Relaxed structures: Ta2PdSe6

In Ta2PdSe6, one Se atom in 30 (site 3 of 3) was replaced by Cl or As. All runs used one cell of 45 atoms, in which the atoms and the lattice relaxed.

Ta2PdSe6 (C2/m), relaxed in r2SCAN+D3(BJ):
{"group": "C2/m", "cell": {"a": 12.555, "b": 3.384, "c": 10.483, "beta": 116.25}, "sites": [["Pd", "2a", 0, 0, 0], ["Se", "4i", 0.0081, 0, 0.2389], ["Se", "4i", 0.1595, 0.5, 0.5399], ["Se", "4i", 0.2174, 0, 0.1262], ["Ta", "4i", 0.1809, 0.5, 0.2911]]}

Ta2PdSe6 (C2/m), relaxed in rVV10:
{"group": "C2/m", "cell": {"a": 12.674, "b": 3.428, "c": 10.664, "beta": 116.29}, "sites": [["Pd", "2a", 0, 0, 0], ["Se", "4i", 0.007, 0, 0.239], ["Se", "4i", 0.1577, 0.5, 0.5392], ["Se", "4i", 0.2201, 0, 0.1273], ["Ta", "4i", 0.1809, 0.5, 0.2904]]}

Ta2PdSe6 (C2/m), relaxed in r2SCAN+D3(BJ)-ATM:
{"group": "C2/m", "cell": {"a": 12.678, "b": 3.39, "c": 10.537, "beta": 116.67}, "sites": [["Pd", "2a", 0, 0, 0], ["Se", "4i", 0.0091, 0, 0.2384], ["Se", "4i", 0.1603, 0.5, 0.5394], ["Se", "4i", 0.2163, 0, 0.1269], ["Ta", "4i", 0.1808, 0.5, 0.2913]]}

Cl substituting for Se (site 3 of 3) in Ta2PdSe6 (C2/m), 1 in 30, relaxed in r2SCAN+D3(BJ):
45
Lattice="-4.7598 0 9.3272 6.2747 -8.4649 0.074 6.2747 8.4649 0.074" pbc="T T T"
Pd 12.537 0 0.164
Se 2.132 -3.385 1.213
Se 2.105 0 1.241
Se 2.132 3.385 1.213
Se 8.418 -1.692 1.283
Se 8.418 1.692 1.283
Se 5.235 -5.08 2.291
Se 5.25 -1.697 2.299
Se -1.04 0 2.255
Se 5.25 1.697 2.299
Se 5.235 5.08 2.291
Ta 0.846 -1.736 2.732
Ta 0.846 1.736 2.732
Ta 7.168 -3.375 2.81
Ta 7.17 0 2.812
Ta 7.168 3.375 2.81
Se 2.083 -3.363 4.33
Cl 2.03 0 4.312
Se 2.083 3.363 4.33
Se 8.366 -1.695 4.412
Se 8.366 1.695 4.412
Se 5.722 -3.391 5.139
Se -0.583 -1.694 5.066
Se 5.713 0 5.134
Se -0.583 1.694 5.066
Se 5.722 3.391 5.139
Ta 0.641 -3.382 6.669
Ta 6.911 -1.695 6.739
Ta 0.606 0 6.66
Ta 6.911 1.695 6.739
Ta 0.641 3.382 6.669
Se 2.558 -5.076 7.171
Se 2.545 -1.677 7.159
Se 2.545 1.677 7.159
Se 2.558 5.076 7.171
Se 8.824 0 7.261
Se -0.608 -1.681 8.202
Se -0.608 1.681 8.202
Se 5.665 -3.394 8.266
Se 5.658 0 8.263
Se 5.665 3.394 8.266
Pd 1.522 -5.094 9.398
Pd 1.528 -1.684 9.4
Pd 1.528 1.684 9.4
Pd 1.522 5.094 9.398

Cl substituting for Se (site 3 of 3) in Ta2PdSe6 (C2/m), 1 in 30, relaxed in rVV10:
45
Lattice="-4.8286 0 9.4991 6.3359 -8.5669 0.0604 6.3359 8.5669 0.0604" pbc="T T T"
Pd 6.35 -1.706 0.06
Pd 12.662 0 0.134
Pd 6.35 1.706 0.06
Se 2.18 -3.426 1.238
Se 2.18 3.426 1.238
Se 8.525 -1.712 1.296
Se 2.152 0 1.266
Se 8.525 1.712 1.296
Se 5.266 -5.14 2.318
Se 5.28 -1.717 2.327
Se -1.068 0 2.292
Se 5.28 1.717 2.327
Se 5.266 5.14 2.318
Ta 7.234 -3.416 2.835
Ta 0.854 -1.758 2.77
Ta 7.234 0 2.837
Ta 0.854 1.758 2.77
Ta 7.234 3.416 2.835
Se 2.112 -3.404 4.407
Cl 2.049 0 4.384
Se 2.112 3.404 4.407
Se 8.454 -1.716 4.476
Se 8.454 1.716 4.476
Se -0.62 -1.714 5.145
Se -0.62 1.714 5.145
Se 5.747 -3.433 5.207
Se 5.737 0 5.202
Se 5.747 3.433 5.207
Ta 0.629 -3.418 6.79
Ta 6.959 -1.717 6.845
Ta 0.588 0 6.778
Ta 6.959 1.717 6.845
Ta 0.629 3.418 6.79
Se 2.581 -5.137 7.29
Se 2.568 -1.695 7.277
Se 2.568 1.695 7.277
Se 2.581 5.137 7.29
Se 8.909 0 7.362
Se -0.662 -1.702 8.337
Se -0.662 1.702 8.337
Se 5.674 -3.436 8.386
Se 5.667 0 8.382
Se 5.674 3.436 8.386
Pd 1.516 -5.161 9.557
Pd 1.516 5.161 9.557

As substituting for Se (site 3 of 3) in Ta2PdSe6 (C2/m), 1 in 30, relaxed in r2SCAN+D3(BJ):
45
Lattice="-4.7435 0 9.3703 6.2606 -8.4478 0.0782 6.2606 8.4478 0.0782" pbc="T T T"
Pd 6.261 -1.699 0.09
Pd 6.261 1.699 0.09
Se 2.126 -3.385 1.201
Se 2.142 0 1.225
Se 2.126 3.385 1.201
Se 8.39 -1.692 1.302
Se 8.39 1.692 1.302
Se -1.072 0 2.215
Se 5.22 -5.057 2.299
Se 5.235 -1.691 2.326
Se 5.235 1.691 2.326
Se 5.22 5.057 2.299
Ta 0.858 -1.673 2.724
Ta 0.858 1.673 2.724
Ta 7.154 -3.396 2.837
Ta 7.155 0 2.841
Ta 7.154 3.396 2.837
Se 2.098 -3.355 4.359
As 1.913 0 4.412
Se 2.098 3.355 4.359
Se 8.353 -1.695 4.45
Se 8.353 1.695 4.45
Se -0.501 -1.656 5.098
Se -0.501 1.656 5.098
Se 5.693 -3.394 5.152
Se 5.674 0 5.151
Se 5.693 3.394 5.152
Ta 0.647 -3.386 6.689
Ta 0.647 3.386 6.689
Ta 6.884 -1.691 6.758
Ta 0.658 0 6.783
Ta 6.884 1.691 6.758
Se 2.557 -5.072 7.2
Se 2.572 -1.692 7.23
Se 2.572 1.692 7.23
Se 2.557 5.072 7.2
Se 8.805 0 7.286
Se -0.617 -1.721 8.245
Se -0.617 1.721 8.245
Se 5.648 -3.374 8.294
Se 5.653 0 8.303
Se 5.648 3.374 8.294
Pd 1.513 -5.044 9.432
Pd 1.513 5.044 9.432
Pd 7.777 0 9.523

As substituting for Se (site 3 of 3) in Ta2PdSe6 (C2/m), 1 in 30, relaxed in rVV10:
45
Lattice="-4.8126 0 9.5492 6.3171 -8.5583 0.0621 6.3171 8.5583 0.0621" pbc="T T T"
Pd 6.32 -1.721 0.078
Pd 6.32 1.721 0.078
Se 2.168 -3.432 1.223
Se 2.168 3.432 1.223
Se 8.495 -1.713 1.316
Se 2.189 0 1.257
Se 8.495 1.713 1.316
Se 5.242 -5.121 2.32
Se -1.1 0 2.254
Se 5.242 5.121 2.32
Se 5.261 -1.713 2.353
Se 5.261 1.713 2.353
Ta 0.854 -1.708 2.752
Ta 0.854 1.708 2.752
Ta 7.214 -3.438 2.858
Ta 7.214 0 2.863
Ta 7.214 3.438 2.858
Se 2.127 -3.397 4.432
Se 2.127 3.397 4.432
Se 8.432 -1.718 4.512
As 1.902 0 4.495
Se 8.432 1.718 4.512
Se 5.717 -3.442 5.222
Se -0.526 -1.672 5.183
Se 5.691 0 5.221
Se -0.526 1.672 5.183
Se 5.717 3.442 5.222
Ta 0.637 -3.438 6.815
Ta 0.637 3.438 6.815
Ta 6.925 -1.713 6.868
Ta 0.645 0 6.926
Ta 6.925 1.713 6.868
Se 2.578 -5.14 7.32
Se 2.578 5.14 7.32
Se 2.589 -1.715 7.357
Se 8.878 0 7.392
Se 2.589 1.715 7.357
Se 5.644 -3.419 8.412
Se -0.673 -1.746 8.385
Se 5.652 0 8.423
Se -0.673 1.746 8.385
Se 5.644 3.419 8.412
Pd -4.812 0 9.545
Pd 1.498 -5.107 9.591
Pd 1.498 5.107 9.591

As substituting for Se (site 3 of 3) in Ta2PdSe6 (C2/m), 1 in 30, relaxed in r2SCAN+D3(BJ)-ATM:
45
Lattice="-4.8108 0 9.3978 6.3201 -8.4613 0.0636 6.3201 8.4613 0.0636" pbc="T T T"
Pd 6.321 -1.702 0.076
Pd 6.321 1.702 0.076
Se 2.127 -3.39 1.204
Se 2.141 0 1.229
Se 2.127 3.39 1.204
Se 8.451 -1.694 1.292
Se 8.451 1.694 1.292
Se -1.074 0 2.214
Se 5.278 -5.064 2.285
Se 5.295 -1.693 2.313
Se 5.295 1.693 2.313
Se 5.278 5.064 2.285
Ta 0.855 -1.677 2.726
Ta 0.855 1.677 2.726
Ta 7.213 -3.401 2.826
Ta 7.215 0 2.831
Ta 7.213 3.401 2.826
Se 2.094 -3.36 4.365
Se 8.409 -1.698 4.442
As 1.897 0 4.419
Se 8.409 1.698 4.442
Se 2.094 3.36 4.365
Se 5.75 -3.4 5.143
Se -0.503 -1.657 5.105
Se 5.732 0 5.143
Se -0.503 1.657 5.105
Se 5.75 3.4 5.143
Ta 0.641 -3.391 6.699
Ta 0.641 3.391 6.699
Ta 6.937 -1.694 6.753
Ta 0.651 0 6.796
Ta 6.937 1.694 6.753
Se 2.55 -5.08 7.212
Se 2.565 -1.695 7.243
Se 2.565 1.695 7.243
Se 2.55 5.08 7.212
Se 8.857 0 7.283
Se 5.699 -3.38 8.288
Se -0.625 -1.724 8.256
Se 5.704 0 8.296
Se -0.625 1.724 8.256
Se 5.699 3.38 8.288
Pd 1.505 -5.052 9.445
Pd 1.505 5.052 9.445
Pd 7.828 0 9.521
